Relaxed structures: N

Shear strain was applied to pure N between [1-100] and [11-20]. The strain is the decrease of the right angle between them, in hundredths of a radian. Only the atoms relaxed in the strained cells.

N (R-3c), relaxed in rev-vdW-DF2 (VASP):
{"group": "R-3c", "cell": {"a": 9.434, "c": 12.698}, "sites": [["N", "12c", 0, 0, 0.0437], ["N", "36f", 0.0557, 0.2686, 0.2249]]}

N (R-3c), +1.2% shear strain between [1-100] and [11-20], relaxed in rev-vdW-DF2 (VASP):
{"group": "P-1", "cell": {"a": 6.874, "b": 6.896, "c": 6.919, "alpha": 86.78, "beta": 86.4, "gamma": 86.01}, "sites": [["N", "2i", 0.0404, 0.5626, 0.7191], ["N", "2i", 0.0445, 0.0435, 0.0435], ["N", "2i", 0.0633, 0.544, 0.2186], ["N", "2i", 0.2201, 0.0631, 0.5459], ["N", "2i", 0.2794, 0.9577, 0.4379], ["N", "2i", 0.4366, 0.2807, 0.9539], ["N", "2i", 0.4558, 0.456, 0.4568], ["N", "2i", 0.4595, 0.7796, 0.938]]}

N (R-3c), +2.4% shear strain between [1-100] and [11-20], relaxed in rev-vdW-DF2 (VASP):
{"group": "P-1", "cell": {"a": 6.852, "b": 6.897, "c": 6.941, "alpha": 87.16, "beta": 86.4, "gamma": 85.62}, "sites": [["N", "2i", 0.0416, 0.5602, 0.7193], ["N", "2i", 0.044, 0.0435, 0.0439], ["N", "2i", 0.0619, 0.5458, 0.2182], ["N", "2i", 0.2196, 0.0632, 0.5461], ["N", "2i", 0.2794, 0.9573, 0.438], ["N", "2i", 0.4371, 0.2815, 0.9533], ["N", "2i", 0.4561, 0.4557, 0.4568], ["N", "2i", 0.4595, 0.7799, 0.9386]]}

N (R-3c), +3.6% shear strain between [1-100] and [11-20], relaxed in rev-vdW-DF2 (VASP):
{"group": "P-1", "cell": {"a": 6.83, "b": 6.897, "c": 6.964, "alpha": 87.54, "beta": 86.4, "gamma": 85.24}, "sites": [["N", "2i", 0.0394, 0.5614, 0.7186], ["N", "2i", 0.0453, 0.0431, 0.0431], ["N", "2i", 0.0621, 0.5447, 0.2172], ["N", "2i", 0.2203, 0.0633, 0.5478], ["N", "2i", 0.2783, 0.9577, 0.4379], ["N", "2i", 0.4377, 0.2822, 0.9518], ["N", "2i", 0.4558, 0.4551, 0.4576], ["N", "2i", 0.4614, 0.7797, 0.9382]]}
